Relaxed structures: HfZrO

Films of HfZrO with (11-20) faces were cut to different thicknesses. Each has the bulk's composition, and bare surfaces. The in-plane lattice was held at the bulk's, and all atoms relaxed.

The (11-20) surface of HfZrO (P3m1), 4.8 Å film, relaxed in r2SCAN (VASP):
9
Lattice="5.1743 0 0 0 5.5994 0 0 0 16.2302" pbc="T T F"
Zr 2.477 0.796 6.577
Hf 0.2 2.935 6.559
O 1.301 4.631 6.754
Hf 5.084 0.102 8.115
O 1.281 1.959 8.115
Zr 2.878 3.612 8.115
O 1.301 4.631 9.476
Zr 2.477 0.796 9.654
Hf 0.2 2.935 9.671

The (11-20) surface of HfZrO (P3m1), 4.8 Å film, relaxed in PBEsol (VASP):
9
Lattice="5.0844 0 0 0 5.595 0 0 0 16.2302" pbc="T T F"
Zr 2.429 0.805 6.599
Hf 0.188 2.929 6.587
O 1.29 4.633 6.715
Hf 5.012 0.099 8.115
O 1.279 1.929 8.115
Zr 2.795 3.618 8.115
O 1.29 4.633 9.516
Zr 2.429 0.805 9.631
Hf 0.188 2.929 9.643

The (11-20) surface of HfZrO (P3m1), 6.5 Å film, relaxed in r2SCAN (VASP):
12
Lattice="5.1743 0 0 0 5.5994 0 0 0 17.8453" pbc="T T F"
Zr 2.617 0.799 6.536
Hf 0.104 2.919 6.611
O 1.286 4.633 6.745
Hf 5.122 0.101 8.013
O 1.296 1.885 8.088
Zr 2.765 3.663 8.055
Zr 2.765 0.863 9.79
Hf 5.122 2.901 9.833
O 1.296 4.684 9.757
O 1.286 1.833 11.101
Hf 0.104 0.119 11.234
Zr 2.617 3.599 11.309

The (11-20) surface of HfZrO (P3m1), 6.5 Å film, relaxed in PBEsol (VASP):
12
Lattice="5.0844 0 0 0 5.595 0 0 0 17.8453" pbc="T T F"
Zr 2.526 0.803 6.572
Hf 0.12 2.914 6.629
O 1.268 4.632 6.666
Hf 5.079 0.085 8.044
O 1.289 1.882 8.118
Zr 2.679 3.672 8.08
O 1.289 4.679 9.728
Zr 2.679 0.875 9.765
Hf 5.079 2.883 9.801
Hf 0.12 0.116 11.216
O 1.268 1.835 11.179
Zr 2.526 3.6 11.274

The (11-20) surface of HfZrO (P3m1), 8.1 Å film, relaxed in r2SCAN (VASP):
15
Lattice="5.1743 0 0 0 5.5994 0 0 0 19.4604" pbc="T T F"
Zr 2.572 0.783 6.529
Hf 0.142 2.952 6.562
O 1.287 4.652 6.803
O 1.299 1.894 8.036
Hf 5.07 0.1 8.074
Zr 2.824 3.638 8.068
Zr 2.588 0.889 9.73
Hf 0.091 2.845 9.73
O 1.321 4.622 9.73
Hf 5.07 0.1 11.386
O 1.299 1.894 11.424
Zr 2.824 3.638 11.393
O 1.287 4.652 12.658
Zr 2.572 0.783 12.932
Hf 0.142 2.952 12.898

The (11-20) surface of HfZrO (P3m1), 8.1 Å film, relaxed in PBEsol (VASP):
15
Lattice="5.0844 0 0 0 5.595 0 0 0 19.4604" pbc="T T F"
Zr 2.504 0.792 6.563
Hf 0.138 2.936 6.58
O 1.266 4.646 6.732
O 1.288 1.898 8.049
Hf 5.02 0.086 8.087
Zr 2.744 3.652 8.083
Zr 2.53 0.893 9.73
Hf 0.104 2.834 9.73
O 1.308 4.619 9.73
Hf 5.02 0.086 11.374
O 1.288 1.898 11.411
Zr 2.744 3.652 11.377
O 1.266 4.646 12.729
Zr 2.504 0.792 12.897
Hf 0.138 2.936 12.88
